Computed properties of NiCuSn (I4mm)

NiCuSn was built from NiCuAl (I4mm; itself made from Cu by substitution) by replacing Al by Sn.

Method
Structure relaxed by PBEsol in our DFT code. Relaxed separately: the machine-learned potential MACE-MPA-0.

Computing times, on virtual CPUs of a shared Intel Xeon (Granite Rapids) server
Method | k-points | One run
PBEsol (our DFT code) | 13×13×13 | 90 s on 1 CPU
LAK (VASP) | 13×13×13 | not given
MACE-MPA-0 | n/a | under 1 s on 1 CPU
One run is the wall time to compute the 3-atom cell from scratch, at fixed geometry with those k-points, plus any analysis of its bands, orbitals and charges, which differs between methods.

The properties listed below are for a state with no moment on Ni. The plasma energy is the unscreened one, from the bands' slopes on the Fermi surface, which was sampled on a fine grid of its own, and not on the k-mesh. It is not the plasmon's energy, which is shifted by transitions between bands. Among metals that have been measured, Drude fits to optical data mostly come within 10% of such values for simple and noble metals. They are up to about 40% lower for transition metals and their compounds, and lower still for strongly correlated ones. The mean over directions is a root mean square. The product ρλ of resistivity and mean free path follows from the Fermi surface alone, which was sampled on a fine grid of its own, and not on the k-mesh. It assumes one mean free path λ for all electrons, and gives neither ρ nor λ by itself. The smaller it is, the less resistivity a thin film's or wire's surfaces add. As a guide to real films it is rough: among metals that have been measured, fits to resistivity against thickness match it for some, and are larger for most, at times tenfold. The mean over directions is a harmonic one.

Properties
Method | Formation energy (eV/atom) | Volume per atom (Å³) | Drude plasma energy (mean over directions), in eV | Resistivity times mean free path, ρλ (mean over directions), in 10⁻¹⁶ Ω m²
PBEsol | −0.054 | 14.20 | 6.42 | 9.34
MACE-MPA-0 | −0.039 | 14.83 | n/a | n/a

It has no band gap in PBEsol. BLYP in the program VASP disagrees on the volume per atom, giving 16.16 Å³.

Stability
At 0 K, PBEsol finds an imaginary vibration in a supercell of 81 atoms, which may only come from too few k-points.

Structure
data_NiCuSn
_symmetry_space_group_name_H-M 'I4mm'
_symmetry_Int_Tables_number 107
_cell_length_a 3.272
_cell_length_b 3.272
_cell_length_c 7.957
_cell_angle_alpha 90
_cell_angle_beta 90
_cell_angle_gamma 90
loop_
_atom_site_label
_atom_site_fract_x
_atom_site_fract_y
_atom_site_fract_z
Sn1 0 0 0.3356
Ni1 0 0 0.0052
Cu1 0 0 0.6593